Orthorhombic Mn5Al6 from first principles

This crystal was built from Mn5Ga6 (Immm) by replacing Ga by Al.

How was it computed?
Structure relaxed by PBEsol in a DFT program. Relaxed separately: the hybrid HSE06 and the machine-learned potential MACE-MPA-0.

Computing times, on virtual CPUs of a shared AMD EPYC server
Method | k-points | One run
PBEsol | 8×8×8 | 1.8 min on 1 CPU
r2SCAN | 8×8×8 | 57 s on 2 CPUs
HSE03 | 8×8×8 | 2.8 min on 16 CPUs
HSE06 | 8×8×8 | 93 s on 16 CPUs
MACE-MPA-0 | n/a | under 1 s on 1 CPU
PBEsol+DMFT (w2dynamics) | 8×8×8 | not given
One run is the wall time to compute the 11-atom cell from scratch, at fixed geometry with those k-points, plus any analysis of its bands, orbitals and charges, which differs between methods. DMFT's k-points and times are for primitive cells, which can have fewer atoms, and one run covers its bands and all the iterations of its loop.

The formation energy's elemental references include antiferromagnetic fcc Mn. HSE06 tends to make a metal's bands too wide and its moments too large, so a GGA is often nearer to measurement. The density of states is a broadened average over interpolated bands, and can be 20% or more from the value at the Fermi level itself. Bulk Mn5Al6 was computed with parallel spins. At its relaxed geometry under PBEsol, the lower of two antiparallel starts ends within 15 meV per magnetic atom, so the true order is left open.

What does the calculation predict?
Property | Method and value
Formation energy (eV/atom) | PBEsol gives −0.182, MACE-MPA-0 gives −0.244
Spin moment per atom (μB) | PBEsol gives 0.99, HSE06 gives 1.66
Volume per atom (Å³) | PBEsol gives 13.34, MACE-MPA-0 gives 14.01
Bulk modulus (GPa) | MACE-MPA-0 gives 103
Density of states within 0.4 eV of E_F (states/eV per atom) | PBEsol gives 0.74, HSE06 gives 0.28
Highest phonon at Γ (cm⁻¹) | PBEsol gives 382, MACE-MPA-0 gives 301

It has no band gap in PBEsol, and the states at the Fermi level are mainly Mn d. It has none in HSE03 or HSE06 either. Dynamical mean-field theory (PBEsol+DMFT in w2dynamics; U = 6 eV and J = 0.76 eV on Mn d) describes the paramagnet at 600 K. Such results depend on U and J. The paramagnet is a bad metal, in which d electrons of Mn scatter too strongly to form quasiparticles, so it has no mass enhancement. It has unscreened d moments of up to 2.5 μB.

What is known of its stability?
At 0 K, PBEsol finds no imaginary vibration at the zone centre.

Where are the atoms?
data_Mn5Al6
_symmetry_space_group_name_H-M 'Immm'
_symmetry_Int_Tables_number 71
_cell_length_a 4.096
_cell_length_b 5.963
_cell_length_c 12.018
_cell_angle_alpha 90
_cell_angle_beta 90
_cell_angle_gamma 90
loop_
_atom_site_label
_atom_site_fract_x
_atom_site_fract_y
_atom_site_fract_z
Mn1 0 0 0
Mn2 0 0 0.3113
Mn3 0.5 0 0.1621
Al1 0 0.2225 0.5
Al2 0 0.2701 0.1532